Relaxed structures: Sr2CuNi3P4

One point defect at a time was put into Sr2CuNi3P4: P vacancy (site 1 of 3); Ni-on-P antisite (site 2 of 3). The perfect cell has 30 atoms. Its lattice was held, and the atoms relaxed.

A neutral P vacancy (site 1 of 3) in Sr2CuNi3P4 (P-4m2), 30-atom cell, relaxed in r2SCAN (VASP):
{"group": "C222", "cell": {"a": 5.776, "b": 17.327, "c": 9.43}, "sites": [["Cu", "2b", 0, 0.5, 0], ["Cu", "4g", 0, 0.1652, 0], ["Ni", "2a", 0, 0, 0], ["Ni", "4g", 0, 0.3353, 0], ["Ni", "4k", 0.25, 0.25, 0.3961], ["Ni", "8l", 0.232, 0.087, 0.6134], ["P", "2d", 0, 0, 0.5], ["P", "4h", 0, 0.1697, 0.5], ["P", "4h", 0, 0.3399, 0.5], ["P", "4k", 0.25, 0.25, 0.131], ["P", "8l", 0.2476, 0.0826, 0.8651], ["Sr", "4k", 0.25, 0.25, 0.7495], ["Sr", "8l", 0.246, 0.4169, 0.256]]}

A neutral P vacancy (site 1 of 3) in Sr2CuNi3P4 (P-4m2), 30-atom cell, relaxed in PBEsol (VASP):
{"group": "C222", "cell": {"a": 5.717, "b": 17.151, "c": 9.354}, "sites": [["Cu", "2b", 0, 0.5, 0], ["Cu", "4g", 0, 0.1659, 0], ["Ni", "2a", 0, 0, 0], ["Ni", "4g", 0, 0.3347, 0], ["Ni", "4k", 0.25, 0.25, 0.3918], ["Ni", "8l", 0.2354, 0.0862, 0.6148], ["P", "2d", 0, 0, 0.5], ["P", "4h", 0, 0.1692, 0.5], ["P", "4h", 0, 0.3388, 0.5], ["P", "4k", 0.25, 0.25, 0.133], ["P", "8l", 0.2481, 0.0829, 0.8649], ["Sr", "4k", 0.25, 0.25, 0.7485], ["Sr", "8l", 0.2464, 0.4171, 0.2559]]}

A neutral Ni-on-P antisite (site 2 of 3) in Sr2CuNi3P4 (P-4m2), 30-atom cell, relaxed in r2SCAN (VASP):
{"group": "C222", "cell": {"a": 5.776, "b": 17.327, "c": 9.43}, "sites": [["Cu", "2b", 0, 0.5, 0], ["Cu", "4g", 0, 0.1673, 0], ["Ni", "2a", 0, 0, 0], ["Ni", "2d", 0, 0, 0.5], ["Ni", "4g", 0, 0.3329, 0], ["Ni", "4k", 0.25, 0.25, 0.3967], ["Ni", "8l", 0.232, 0.4146, 0.6137], ["P", "2c", 0, 0.5, 0.5], ["P", "4h", 0, 0.1557, 0.5], ["P", "4h", 0, 0.3305, 0.5], ["P", "4k", 0.25, 0.25, 0.1326], ["P", "8l", 0.2461, 0.4159, 0.8681], ["Sr", "4k", 0.25, 0.25, 0.7467], ["Sr", "8l", 0.2481, 0.0835, 0.2501]]}

A neutral Ni-on-P antisite (site 2 of 3) in Sr2CuNi3P4 (P-4m2), 30-atom cell, relaxed in PBEsol (VASP):
{"group": "C222", "cell": {"a": 5.717, "b": 17.151, "c": 9.354}, "sites": [["Cu", "2b", 0, 0.5, 0], ["Cu", "4g", 0, 0.1673, 0], ["Ni", "2a", 0, 0, 0], ["Ni", "2d", 0, 0, 0.5], ["Ni", "4g", 0, 0.3326, 0], ["Ni", "4k", 0.25, 0.25, 0.3926], ["Ni", "8l", 0.233, 0.4146, 0.6165], ["P", "2c", 0, 0.5, 0.5], ["P", "4h", 0, 0.1571, 0.5], ["P", "4h", 0, 0.3307, 0.5], ["P", "4k", 0.25, 0.25, 0.1345], ["P", "8l", 0.2462, 0.4158, 0.8676], ["Sr", "4k", 0.25, 0.25, 0.7465], ["Sr", "8l", 0.2476, 0.0833, 0.2505]]}
